Relaxed structures: CsKAs2F12

In CsKAs2F12, every Cs atom was replaced by Na, Rb or Tl. Each began in the structure of CsKAs2F12, and the atoms and the lattice relaxed within its symmetry.

RbKAs2F12 (P-1), held on the lattice of CsKAs2F12, relaxed in PBEsol:
{"group": "P-1", "cell": {"a": 5.08, "b": 5.085, "c": 10.31, "alpha": 97.68, "beta": 97.25, "gamma": 98.32}, "sites": [["As", "2i", 0.0056, 0.0095, 0.2562], ["F", "2i", 0.0742, 0.7652, 0.6161], ["F", "2i", 0.0863, 0.786, 0.1279], ["F", "2i", 0.2223, 0.2523, 0.7064], ["F", "2i", 0.2343, 0.2722, 0.219], ["F", "2i", 0.251, 0.9139, 0.8561], ["F", "2i", 0.2637, 0.9343, 0.3679], ["K", "1h", 0.5, 0.5, 0.5], ["Rb", "1e", 0.5, 0.5, 0]]}
